Relaxed structures from a DFT study of C on O's site in BeO (P63mc)

They can include metastable forms and reference structures, such as a clean host or a free molecule. Learned potentials proposed many of the starting structures, and made any amorphous part.

A periodic cell (Be52CO51, charge +4), relaxed in r2SCAN with forces of up to 0.16 eV/Å left:
104
Lattice="6.7271 6.991 0 -2.6908 9.3213 0 4.0363 2.3303 8.741" pbc="T T T"
Be 5.216 10.979 0.06
C 0.466 2.95 1.195
O 1.42 3.808 1.461
O 0.018 6.197 1.641
O 1.358 8.543 1.638
O -1.334 8.564 1.639
O 0.008 10.865 1.631
O 2.671 10.887 1.636
O 4.047 3.872 1.658
O 2.708 6.205 1.661
O 5.375 6.204 1.659
O 4.08 8.565 1.653
O 5.275 10.926 1.692
O 4.053 13.23 1.653
Be 2.827 3.027 2.228
Be 4.027 5.384 2.182
Be 1.349 5.594 2.227
Be 0.028 7.751 2.176
Be 2.658 7.78 2.177
Be 1.387 10.079 2.176
Be 3.911 10.119 2.207
Be 2.729 12.436 2.178
Be 5.377 12.49 2.227
Be 4.059 14.764 2.182
Be 5.063 7.557 2.284
Be -1.044 9.93 2.29
Be 6.143 9.95 2.534
O 2.708 3.106 3.83
O 1.358 5.428 3.801
O 0.028 7.766 3.815
O 2.717 7.777 3.81
O 5.42 7.795 3.778
O 8.096 7.776 3.807
O 1.36 10.099 3.817
O 4.058 10.1 3.827
O 2.704 12.429 3.842
O 5.399 12.437 3.847
O 4.072 14.766 3.821
O 4.065 5.43 3.932
O 6.699 10.094 3.907
Be 4.064 3.831 4.314
Be 5.486 6.229 4.343
Be 2.653 6.254 4.338
Be 1.351 3.894 4.365
Be 6.781 8.531 4.415
Be 1.359 8.552 4.375
Be 4.028 8.571 4.393
Be 0.036 10.863 4.389
Be 2.697 10.869 4.371
Be 4.066 13.212 4.358
Be 6.732 13.216 4.385
Be 5.424 15.512 4.378
Be 5.353 10.931 4.465
Be 4.062 5.484 5.976
O 2.707 6.225 5.996
O 5.428 6.233 6.008
O 1.384 8.546 6.014
O 4.062 8.545 6.005
O 6.765 8.544 6.013
O 9.44 8.542 6.007
O 2.719 10.866 6.001
O 8.084 10.883 5.997
O 4.083 13.205 5.99
O 6.767 13.206 6.016
O 5.43 15.537 5.998
O 5.392 10.881 6.052
O 4.063 3.911 6.178
Be 2.716 7.78 6.548
Be 5.411 7.819 6.514
Be 9.339 10.05 6.51
Be 1.374 10.089 6.548
Be 2.829 12.372 6.497
Be 8.09 12.43 6.544
Be 4.123 14.739 6.494
Be 6.776 14.76 6.547
Be 8.104 7.751 6.553
Be 4.056 10.092 6.568
Be 6.74 10.105 6.558
Be 5.432 12.434 6.557
Be 4.075 3.796 7.987
O 6.821 5.425 8.141
O 2.731 7.75 8.21
O 5.428 7.81 8.158
O 8.104 7.766 8.207
O 4.056 10.088 8.21
O 6.771 10.109 8.21
O 9.435 10.092 8.182
O 2.753 12.411 8.158
O 5.414 12.424 8.198
O 8.114 12.43 8.204
O 6.779 14.76 8.205
O 8.1 17.1 8.202
Be 5.639 6.339 8.473
O 4.213 5.347 8.629
Be 9.449 8.532 8.719
Be 4.06 8.555 8.724
Be 6.783 8.578 8.718
Be 2.718 10.865 8.718
Be 5.406 10.871 8.716
Be 8.102 10.884 8.716
Be 4.092 13.187 8.691
Be 6.726 13.213 8.715
Be 5.462 15.537 8.715
Be 8.094 15.563 8.734

A periodic cell (Be112CO111, charge +4), relaxed in r2SCAN:
224
Lattice="-1.3454 11.6517 -4.3705 -9.4179 6.991 4.3705 9.4179 -2.3303 8.741" pbc="T T T"
O -1.349 8.554 -2.717
O -2.699 10.871 -2.726
O -0.007 10.89 -2.721
O -4.02 13.219 -2.711
Be -1.347 10.085 -2.171
Be -3.05 12.199 -2.057
O -2.688 12.445 -0.568
O -1.341 5.418 -0.517
O -2.69 7.767 -0.535
O -0.006 7.761 -0.529
O -4.025 10.1 -0.548
O -1.345 10.097 -0.532
O 1.337 10.097 -0.537
O -5.377 12.434 -0.546
O -6.737 14.763 -0.535
O 0.156 3.005 -0.106
Be -2.722 6.245 0.008
Be -0.006 6.231 -0.003
Be -4.035 8.538 -0.002
Be -1.348 8.537 0.006
Be 1.342 8.541 0.007
Be -2.68 10.832 0.028
Be -0.004 10.838 0.032
Be -5.362 10.876 -0.01
Be 2.686 10.868 0.01
Be -6.73 13.224 -0.006
Be -4.07 13.223 0.041
Be -8.087 15.53 -0.003
Be -5.419 15.553 0.022
Be -9.416 17.842 -0.014
Be -1.568 3.996 0.084
Be -1.339 13.172 0.058
C 0.457 2.951 1.197
O 1.41 3.803 1.45
O -4.094 3.889 1.647
O -5.39 6.216 1.649
O -6.703 8.538 1.617
O -4.032 8.552 1.646
O -5.364 10.882 1.628
O -2.686 10.879 1.647
O -9.43 13.208 1.643
O -6.721 13.213 1.637
O -1.492 3.938 1.712
O -2.708 6.233 1.66
O -0.011 6.197 1.659
O 2.674 6.208 1.651
O -1.348 8.547 1.656
O 1.339 8.54 1.658
O 4.031 8.546 1.659
O -8.05 10.887 1.652
O -0.002 10.873 1.655
O 2.682 10.873 1.654
O -4.037 13.207 1.654
O -1.349 13.193 1.658
O -8.079 15.527 1.653
O -5.389 15.537 1.659
Be -6.669 10.078 2.117
Be -8.074 12.484 2.129
Be 2.839 3.029 2.245
Be -2.862 3.115 2.23
Be 4.041 5.435 2.194
Be -4.061 5.454 2.193
Be -1.39 5.516 2.248
Be -5.351 7.758 2.173
Be -2.696 7.789 2.195
Be -0.014 7.804 2.197
Be 2.695 7.795 2.194
Be -4.022 10.1 2.182
Be -1.343 10.1 2.2
Be 1.341 10.098 2.196
Be 4.009 10.097 2.189
Be -5.38 12.43 2.18
Be -2.695 12.424 2.205
Be 0 12.42 2.205
Be -9.429 14.764 2.185
Be -6.727 14.762 2.188
Be -4.055 14.756 2.215
Be -8.045 17.04 2.19
Be 1.655 0.593 2.312
Be 1.337 5.647 2.262
Be -0.595 2.978 2.534
O 1.339 0.781 3.821
O 4.025 0.778 3.832
O 2.672 3.103 3.823
O 5.373 3.107 3.838
O -6.731 5.432 3.839
O -4.041 5.438 3.841
O 1.329 5.428 3.828
O 4.027 5.432 3.835
O -8.033 7.745 3.797
O -5.366 7.76 3.829
O -2.687 7.771 3.846
O -0.001 7.761 3.847
O 2.687 7.762 3.843
O 5.379 7.765 3.838
O -6.656 10.078 3.769
O -4.016 10.097 3.831
O -1.342 10.093 3.843
O 1.343 10.091 3.842
O 4.039 10.103 3.846
O -5.386 12.425 3.836
O -2.696 12.426 3.839
O -0.007 12.424 3.838
O -8.061 12.471 3.788
O -6.727 14.768 3.84
O -4.047 14.755 3.848
O -2.706 3.111 3.851
O -0.062 3.102 3.918
O -1.357 5.449 3.874
Be -7.837 11 4.095
Be -6.683 8.518 4.328
Be 2.705 1.558 4.407
Be 5.369 1.561 4.377
Be 1.345 3.889 4.388
Be 4.045 3.893 4.384
Be -5.384 6.205 4.366
Be -2.714 6.233 4.392
Be -0.017 6.231 4.406
Be 2.705 6.217 4.384
Be 5.381 6.207 4.364
Be -4.02 8.548 4.365
Be -1.345 8.549 4.379
Be 1.343 8.547 4.377
Be 4.034 8.541 4.363
Be 6.725 8.521 4.355
Be -5.317 10.879 4.356
Be -2.676 10.876 4.373
Be -0.002 10.874 4.374
Be 2.676 10.874 4.365
Be 5.371 10.87 4.357
Be -6.698 13.245 4.363
Be -4.032 13.203 4.377
Be -1.35 13.195 4.375
Be 1.328 13.2 4.37
Be -5.384 15.542 4.379
Be -2.699 15.509 4.366
Be -1.412 3.938 4.481
O 6.707 -0.771 6.018
O 2.684 1.552 6.021
O 5.378 1.551 6.026
O 1.338 3.881 6.017
O 4.031 3.875 6.018
O 6.728 3.88 6.028
O -5.385 6.208 6.025
O -2.698 6.217 6.038
O 2.687 6.207 6.022
O 5.375 6.197 6.016
O -6.72 8.529 6.007
O -4.028 8.547 6.02
O -1.336 8.54 6.047
O 1.336 8.539 6.045
O 4.036 8.545 6.023
O -5.383 10.862 6.015
O -2.691 10.875 6.022
O -0.007 10.876 6.024
O 2.676 10.877 6.02
O -4.05 13.197 6.024
O -1.358 13.206 6.022
O 1.324 13.204 6.02
O -2.702 15.525 6.015
O -1.365 3.894 6.067
O -0.003 6.219 6.059
Be 6.708 0.777 6.546
Be 8.067 3.119 6.549
Be -0.001 7.775 6.545
Be 2.686 7.757 6.545
Be -1.347 10.11 6.549
Be 1.324 10.107 6.547
Be -1.351 14.743 6.55
Be 4.028 0.772 6.558
Be -0.005 3.101 6.572
Be 2.69 3.102 6.562
Be 5.378 3.106 6.555
Be -4.036 5.43 6.567
Be -1.365 5.445 6.576
Be 1.352 5.426 6.55
Be 4.035 5.418 6.553
Be 6.727 5.433 6.553
Be -5.305 7.736 6.561
Be 5.345 7.703 6.55
Be -2.687 7.768 6.555
Be -4.005 10.098 6.562
Be 3.953 10.081 6.559
Be -2.695 12.427 6.558
Be -0.018 12.43 6.554
Be 2.637 12.432 6.559
Be -4.052 14.74 6.557
O 8.058 -1.562 8.188
O 4.023 0.772 8.203
O 6.728 0.776 8.217
O -0.004 3.101 8.207
O 2.688 3.102 8.202
O 5.381 3.104 8.211
O -4.043 5.439 8.212
O -1.349 5.44 8.237
O 1.344 5.429 8.217
O 4.041 5.432 8.197
O -2.706 7.771 8.206
O 2.707 7.768 8.197
O -1.354 10.104 8.202
O 1.345 10.106 8.203
O -2.697 12.429 8.209
O -0.01 12.43 8.206
O -1.347 14.766 8.207
O 0.003 7.755 8.339
Be 0.002 6.153 8.636
Be 5.32 1.563 8.735
Be 1.346 3.852 8.73
Be 4.027 3.881 8.738
Be -2.717 6.221 8.737
Be 2.714 6.206 8.711
Be -1.421 8.588 8.7
Be 1.418 8.585 8.689
Be -2.7 10.887 8.743
Be -0.013 10.889 8.729
Be -1.352 13.2 8.739
Be 0.001 7.803 10.302
O 1.345 3.87 10.377
O -1.358 8.552 10.386
O 0.004 6.235 10.576
Be 2.692 3.09 10.924
Be -1.454 5.382 10.877
Be 1.457 5.376 10.864
Be 0.011 6.121 12.347

A periodic cell (Be112CO111, charge +3, net moment 1 μB), relaxed in r2SCAN:
224
Lattice="-1.3454 11.6517 -4.3705 -9.4179 6.991 4.3705 9.4179 -2.3303 8.741" pbc="T T T"
O -1.361 8.512 -2.715
O -2.674 10.873 -2.713
O -4.014 13.195 -2.721
O 0.013 10.721 -2.65
Be -1.378 10.002 -2.136
Be -2.975 12.252 -2.07
O -0.004 3.17 -0.605
O -1.349 5.442 -0.532
O -2.693 7.759 -0.528
O 0.001 7.766 -0.528
O -4.029 10.097 -0.537
O -1.35 10.076 -0.505
O 1.351 10.077 -0.502
O -5.37 12.438 -0.542
O -2.682 12.419 -0.549
O -6.723 14.766 -0.535
Be -1.357 3.899 -0.018
Be -2.696 6.208 0.003
Be -0.001 6.222 0
Be -4.022 8.536 0.003
Be -1.347 8.513 0.024
Be 1.354 8.517 0.024
Be -2.686 10.84 0.039
Be -5.367 10.89 -0.004
Be 2.689 10.853 0.029
Be -6.728 13.214 -0.004
Be -4.052 13.227 0.022
Be -1.354 13.206 0.025
Be -8.068 15.513 0.005
Be 0.003 10.793 0.1
Be -9.43 17.75 0.087
C 1.128 1.494 1.191
O -1.309 3.854 1.64
O 1.368 3.969 1.645
O -6.711 8.559 1.642
O -8.059 10.9 1.619
O -5.371 10.88 1.641
O -9.421 13.202 1.649
O -6.712 13.203 1.644
O -4.028 13.203 1.649
O -1.35 13.203 1.649
O -4.02 3.876 1.655
O -5.383 6.209 1.656
O -2.691 6.206 1.657
O -0.003 6.226 1.657
O 2.704 6.237 1.656
O -4.035 8.543 1.653
O -1.35 8.541 1.666
O 1.346 8.545 1.668
O 4.042 8.551 1.657
O -2.691 10.873 1.661
O -0.004 10.858 1.694
O 2.686 10.877 1.661
O -8.054 15.5 1.656
O -5.374 15.531 1.651
Be -6.718 10.141 2.145
Be -2.682 3.109 2.194
Be 2.696 3.235 2.228
Be 0.054 3.317 2.223
Be -4.029 5.428 2.188
Be -1.346 5.463 2.188
Be 1.358 5.518 2.197
Be 4.044 5.461 2.191
Be -5.356 7.751 2.158
Be -2.687 7.763 2.193
Be -0.002 7.777 2.2
Be 2.696 7.782 2.197
Be -4.034 10.097 2.189
Be -1.353 10.086 2.216
Be 1.349 10.09 2.215
Be 4.019 10.097 2.191
Be -5.374 12.433 2.184
Be -2.692 12.424 2.2
Be 0 12.424 2.204
Be -8.062 12.462 2.174
Be -9.417 14.739 2.193
Be -6.708 14.739 2.191
Be -4.032 14.754 2.186
Be -8.027 16.992 2.236
Be 1.319 0.407 2.462
O 4.021 0.772 3.827
O -2.684 3.108 3.836
O 0.019 3.088 3.802
O 2.687 3.105 3.838
O 5.375 3.107 3.836
O -4.047 5.442 3.843
O -1.341 5.432 3.838
O 1.347 5.443 3.849
O 4.036 5.44 3.841
O -5.384 7.77 3.824
O -2.696 7.767 3.845
O -0.002 7.769 3.85
O 2.697 7.771 3.849
O 5.391 7.772 3.842
O -6.722 10.134 3.799
O -4.042 10.099 3.841
O 4.039 10.103 3.841
O -8.065 12.449 3.826
O -5.373 12.436 3.834
O -2.69 12.427 3.842
O -0.001 12.43 3.843
O -6.717 14.758 3.84
O -4.034 14.759 3.833
O 1.342 0.723 3.924
O -6.748 5.461 3.853
O -1.35 10.096 3.851
O 1.348 10.097 3.851
Be -6.594 8.642 4.244
O -8.163 7.898 4.259
Be -8.068 10.928 4.343
Be 2.705 1.561 4.404
Be 5.383 1.568 4.381
Be -4.039 3.887 4.371
Be -1.355 3.889 4.372
Be 1.359 3.898 4.391
Be 4.047 3.894 4.381
Be -5.383 6.205 4.372
Be -2.693 6.214 4.369
Be 0 6.223 4.377
Be 2.697 6.223 4.379
Be 5.384 6.212 4.368
Be -1.344 8.547 4.377
Be 1.347 8.547 4.377
Be 4.038 8.548 4.368
Be 6.726 8.542 4.363
Be -4.013 8.554 4.365
Be -5.359 10.91 4.366
Be -2.688 10.875 4.378
Be 0 10.873 4.378
Be 2.687 10.877 4.374
Be -6.715 13.218 4.373
Be -4.031 13.209 4.373
Be -1.348 13.19 4.379
Be 1.349 13.193 4.38
Be -5.379 15.532 4.376
Be -2.698 15.518 4.357
O -6.876 8.651 5.936
O 6.712 -0.772 6.007
O 2.69 1.553 6.026
O 5.373 1.551 6.02
O -1.34 3.882 6.014
O 1.343 3.889 6.037
O 4.033 3.879 6.023
O 6.715 3.878 6.02
O -5.394 6.208 6.032
O -2.693 6.213 6.024
O 0.004 6.213 6.046
O 2.683 6.211 6.045
O 5.377 6.205 6.021
O -4.069 8.537 6.022
O -1.353 8.548 6.028
O 4.042 8.546 6.026
O 1.343 8.552 6.029
O -5.384 10.882 6.021
O -2.701 10.876 6.024
O -0.005 10.882 6.024
O 2.69 10.882 6.022
O -4.034 13.206 6.024
O -1.345 13.208 6.03
O 1.347 13.212 6.032
O -2.692 15.521 6.01
Be 6.713 0.785 6.549
Be -1.35 5.433 6.545
Be 1.344 5.44 6.545
Be -0.003 7.784 6.543
Be 2.683 7.777 6.545
Be 4.035 0.775 6.57
Be -0.007 3.1 6.555
Be 2.699 3.101 6.559
Be 5.378 3.102 6.561
Be 8.06 3.125 6.553
Be -4.016 5.411 6.56
Be 4.036 5.424 6.551
Be 6.715 5.411 6.563
Be -5.25 7.672 6.619
Be 5.348 7.72 6.56
Be -2.676 7.767 6.555
Be -4.034 10.109 6.564
Be -1.35 10.11 6.553
Be 1.336 10.112 6.552
Be 3.987 10.098 6.555
Be -2.692 12.427 6.56
Be 0.001 12.428 6.561
Be 2.693 12.433 6.558
Be -4.047 14.745 6.558
Be -1.352 14.746 6.556
O 8.049 -1.556 8.168
O 4.036 0.776 8.213
O 6.73 0.776 8.204
O -0.005 3.097 8.2
O 2.691 3.101 8.205
O 5.377 3.103 8.211
O -4.043 5.438 8.205
O -1.352 5.441 8.218
O 4.042 5.436 8.205
O -2.705 7.773 8.2
O -0.007 7.776 8.216
O 2.703 7.783 8.197
O -1.349 10.107 8.201
O 1.347 10.11 8.2
O -2.693 12.43 8.209
O -0.002 12.437 8.214
O -1.337 14.776 8.218
O 1.332 5.447 8.319
Be -0.055 6.251 8.648
Be 6.715 -0.767 8.729
Be 5.377 1.554 8.744
Be 1.342 3.807 8.702
Be 4.041 3.874 8.74
Be -2.715 6.223 8.73
Be 2.755 6.257 8.69
Be -1.368 8.57 8.723
Be 1.356 8.572 8.713
Be -2.693 10.876 8.739
Be -0.003 10.879 8.737
Be -1.355 13.18 8.744
Be 1.373 5.427 10.33
O 1.346 3.876 10.386
O -1.363 8.559 10.369
O 0.01 6.214 10.539
Be 2.7 3.1 10.932
Be -1.447 5.378 10.872
Be 0.001 7.903 10.855
Be -0.067 6.272 12.354

A periodic cell (Be112CO111, charge +3, net moment 1 μB), relaxed in r2SCAN:
224
Lattice="-1.3454 11.6517 -4.3705 -9.4179 6.991 4.3705 9.4179 -2.3303 8.741" pbc="T T T"
O -1.345 8.564 -2.715
O -2.694 10.886 -2.71
O -0.015 10.925 -2.693
O -4.012 13.215 -2.718
Be -1.34 10.094 -2.16
Be -2.998 12.245 -2.056
O -1.364 5.48 -0.576
O -2.699 7.78 -0.537
O 0.005 7.769 -0.534
O -4.04 10.091 -0.536
O -1.339 10.085 -0.515
O 1.362 10.072 -0.528
O -5.373 12.434 -0.54
O -2.688 12.387 -0.521
O -6.733 14.762 -0.532
O -0.015 3.113 -0.366
Be -1.539 3.992 -0.109
Be -2.721 6.249 -0.006
Be -0.002 6.235 -0.017
Be -4.046 8.534 0.005
Be -1.345 8.526 0.01
Be 1.36 8.525 0.009
Be -2.697 10.793 0.041
Be -5.382 10.873 0.003
Be 2.703 10.86 0.011
Be -6.735 13.213 -0.001
Be -4.064 13.214 0.037
Be -8.083 15.539 0.002
Be -5.419 15.546 0.001
Be -9.424 17.867 0.009
Be 0.035 10.782 0.057
Be -1.313 12.943 0.142
Be -0.077 3.369 1.246
O -1.456 3.987 1.535
O -4.056 3.884 1.65
O 1.383 3.921 1.586
O -2.711 6.241 1.648
O -0.003 6.21 1.642
O -6.716 8.545 1.642
O -5.377 10.878 1.647
O -9.416 13.22 1.639
O -6.722 13.21 1.645
O -5.373 15.532 1.645
O -5.39 6.216 1.658
O 2.692 6.213 1.654
O -4.041 8.55 1.654
O -1.344 8.538 1.659
O 1.35 8.533 1.658
O 4.04 8.54 1.654
O -8.07 10.884 1.664
O -2.689 10.863 1.664
O 0.008 10.851 1.681
O 2.691 10.869 1.659
O -4.031 13.2 1.655
O -1.342 13.171 1.681
O -8.073 15.543 1.654
Be -2.724 3.133 2.169
Be 2.744 3.11 2.186
Be -4.05 5.447 2.184
Be 4.046 5.442 2.186
Be -1.374 5.498 2.17
Be 1.349 5.483 2.19
Be -5.367 7.764 2.189
Be -2.697 7.782 2.191
Be 0.002 7.774 2.193
Be 2.696 7.771 2.19
Be -6.7 10.093 2.16
Be -4.037 10.091 2.198
Be -1.34 10.079 2.213
Be 1.356 10.08 2.208
Be 4.022 10.088 2.184
Be -5.387 12.427 2.189
Be -2.708 12.404 2.227
Be 0.028 12.398 2.233
Be -8.071 12.465 2.159
Be -4.045 14.748 2.199
Be -9.419 14.771 2.183
Be -6.723 14.761 2.184
Be -8.047 17.069 2.197
Be 1.55 0.691 2.336
C 0.196 2.368 2.611
O 4.048 0.77 3.843
O 0.061 2.897 3.751
O -2.682 3.107 3.822
O 2.71 3.096 3.836
O 5.394 3.106 3.834
O -4.038 5.439 3.839
O -1.344 5.423 3.825
O 1.346 5.411 3.836
O 4.039 5.434 3.838
O -8.063 7.776 3.83
O -5.383 7.77 3.846
O -2.69 7.769 3.842
O 0.004 7.753 3.844
O 2.695 7.764 3.843
O 5.386 7.772 3.843
Be -9.423 8.522 3.75
O -6.699 10.09 3.815
O -4.028 10.097 3.842
O -1.342 10.089 3.85
O 1.351 10.088 3.85
O 4.037 10.097 3.841
O -8.064 12.445 3.813
O -5.379 12.427 3.836
O -2.692 12.423 3.849
O -6.716 14.755 3.834
O -4.03 14.758 3.832
O 1.405 0.693 3.926
O -6.737 5.449 3.851
O 0.001 12.42 3.853
Be -7.934 10.94 4.272
Be 2.745 1.539 4.431
Be 5.392 1.556 4.369
Be 4.083 3.889 4.376
Be -1.513 3.978 4.42
Be 1.541 3.967 4.446
Be -5.386 6.216 4.376
Be -2.711 6.239 4.374
Be 0.001 6.218 4.381
Be 2.716 6.233 4.377
Be 5.389 6.213 4.366
Be -6.709 8.542 4.369
Be -4.029 8.548 4.375
Be -1.341 8.541 4.38
Be 1.347 8.541 4.379
Be 4.036 8.544 4.369
Be 6.727 8.533 4.364
Be -5.343 10.881 4.368
Be -2.68 10.867 4.384
Be 0.002 10.864 4.385
Be 2.682 10.872 4.374
Be 5.363 10.875 4.352
Be -6.706 13.224 4.37
Be -4.033 13.205 4.378
Be -1.344 13.197 4.38
Be 1.337 13.202 4.385
Be -5.377 15.535 4.372
Be -2.688 15.522 4.365
O 6.716 -0.78 6.008
O 2.699 1.548 6.046
O 5.378 1.556 6.015
O -1.334 3.873 5.993
O 1.35 3.872 6.012
O 4.035 3.878 6.02
O 6.721 3.895 6.011
O -5.379 6.217 6.03
O -2.681 6.207 6.022
O 0.004 6.208 6.027
O 2.687 6.208 6.026
O 5.376 6.209 6.019
O -6.726 8.549 6.039
O -4.027 8.544 6.026
O -1.337 8.543 6.032
O 1.345 8.54 6.033
O 4.039 8.549 6.029
O -5.374 10.873 6.019
O -2.687 10.877 6.027
O 0.001 10.878 6.028
O 2.684 10.879 6.026
O -4.036 13.205 6.023
O -1.347 13.213 6.023
O 1.338 13.209 6.029
O -2.693 15.529 6.015
Be 6.695 0.77 6.522
Be 8.065 3.153 6.521
Be 4.043 0.766 6.569
Be 0.005 3.093 6.563
Be 2.713 3.092 6.583
Be 5.384 3.11 6.553
Be -4.029 5.432 6.558
Be -1.338 5.447 6.564
Be 1.344 5.447 6.57
Be 4.035 5.427 6.558
Be 6.726 5.444 6.552
Be 5.346 7.719 6.559
Be -5.331 7.757 6.567
Be -2.677 7.769 6.555
Be 0 7.772 6.558
Be 2.683 7.766 6.556
Be -4.016 10.1 6.558
Be -1.342 10.104 6.555
Be 1.332 10.1 6.556
Be 3.976 10.096 6.558
Be -2.686 12.431 6.559
Be -0.006 12.431 6.561
Be 2.671 12.434 6.56
Be -4.043 14.747 6.558
Be -1.345 14.751 6.559
O 8.059 -1.554 8.195
O 4.022 0.772 8.212
O 6.68 0.769 8.172
O 0.001 3.102 8.195
O 2.687 3.107 8.213
O 5.373 3.108 8.207
O -4.03 5.433 8.203
O -1.335 5.436 8.219
O 1.337 5.439 8.224
O 4.032 5.434 8.205
O -2.685 7.767 8.207
O 0.003 7.761 8.235
O 2.693 7.77 8.208
O -1.342 10.098 8.207
O 1.349 10.097 8.208
O -2.688 12.435 8.207
O -0.002 12.435 8.21
O -1.345 14.774 8.217
Be 5.332 1.561 8.739
Be 1.345 3.872 8.739
Be 4.029 3.886 8.748
Be -2.699 6.214 8.726
Be -0.001 6.211 8.717
Be 2.701 6.215 8.731
Be -1.355 8.557 8.719
Be 1.358 8.555 8.722
Be -2.683 10.885 8.733
Be 0 10.884 8.729
Be -1.344 13.206 8.742
O 1.344 3.881 10.388
O -1.353 8.556 10.401
O -0.001 6.235 10.513
Be -0.006 7.836 10.776
Be 2.691 3.099 10.935
Be -1.419 5.398 10.877
Be 1.417 5.401 10.882

A periodic cell (Be52CO51, charge +3, net moment 1 μB), relaxed in r2SCAN with forces of up to 0.13 eV/Å left:
104
Lattice="6.7271 6.991 0 -2.6908 9.3213 0 4.0363 2.3303 8.741" pbc="T T T"
C 1.085 2.165 1.438
O 1.296 3.583 1.583
O -0.278 10.954 1.585
O 4.039 3.856 1.654
O 0.007 6.191 1.665
O 2.69 6.184 1.662
O 5.383 6.203 1.666
O -1.352 8.525 1.66
O 1.342 8.533 1.663
O 4.055 8.526 1.669
O 2.687 10.847 1.67
O 5.385 10.851 1.659
O 4.036 13.195 1.663
Be 4.036 5.391 2.2
Be -0.002 7.743 2.207
Be 2.687 7.748 2.19
Be 4.056 10.087 2.208
Be 2.719 12.41 2.202
Be 5.359 12.442 2.2
Be 4.028 14.724 2.209
Be 2.823 3.152 2.296
Be 1.346 5.687 2.286
Be 5.103 7.581 2.31
Be 1.592 9.939 2.295
Be -1.229 9.865 2.379
Be 6.608 10.298 2.382
O 2.702 3.09 3.849
O 1.35 5.413 3.825
O 4.047 5.427 3.837
O 0.008 7.745 3.844
O 2.703 7.753 3.826
O 5.398 7.764 3.82
O 1.342 10.078 3.83
O 4.045 10.087 3.842
O 2.7 12.407 3.841
O 5.389 12.407 3.838
O 4.051 14.744 3.846
O 8.084 7.737 3.884
O 6.724 10.093 3.886
Be 1.365 3.879 4.427
Be 4.068 3.877 4.388
Be 2.708 6.208 4.392
Be 5.405 6.184 4.388
Be 1.35 8.507 4.409
Be 6.731 8.528 4.418
Be 4.027 8.552 4.409
Be 0.022 10.861 4.428
Be 2.706 10.864 4.394
Be 5.357 10.88 4.435
Be 4.047 13.188 4.373
Be 6.715 13.187 4.406
Be 5.393 15.481 4.429
O 4.051 3.87 6.012
O 2.69 6.212 6.009
O 5.397 6.207 6.011
O 1.349 8.532 6.03
O 4.049 8.533 6.03
O 6.739 8.533 6.034
O 9.433 8.54 6.043
O 2.7 10.847 6.012
O 5.387 10.863 6.047
O 8.087 10.863 6.042
O 4.056 13.188 6.012
O 6.739 13.188 6.031
O 5.401 15.52 6.037
Be 4.029 5.441 6.486
Be 5.393 7.767 6.544
Be 2.712 12.392 6.492
Be 4.06 14.747 6.517
Be 2.706 3.1 6.559
Be 2.695 7.762 6.559
Be 8.087 7.755 6.572
Be 1.358 10.078 6.571
Be 4.043 10.081 6.573
Be 6.737 10.086 6.575
Be 5.404 12.412 6.552
Be 8.083 12.421 6.566
Be 6.743 14.741 6.575
O 4.029 5.46 8.127
O 2.723 12.384 8.134
O 6.736 5.423 8.175
O 2.698 7.758 8.214
O 5.395 7.754 8.215
O 8.089 7.763 8.223
O 4.047 10.074 8.228
O 6.752 10.088 8.226
O 5.398 12.414 8.224
O 8.085 12.417 8.219
O 6.735 14.739 8.223
O 8.084 17.073 8.222
O 9.476 10.112 8.252
Be 4.116 3.912 8.51
Be 5.384 6.214 8.538
Be 4.057 13.178 8.541
Be 4.039 8.525 8.729
Be 6.744 8.535 8.724
Be 9.443 8.536 8.734
Be 2.699 10.845 8.711
Be 5.392 10.854 8.724
Be 8.097 10.871 8.733
Be 6.744 13.194 8.735
Be 9.415 13.207 8.709
Be 5.403 15.526 8.714
Be 8.077 15.52 8.74
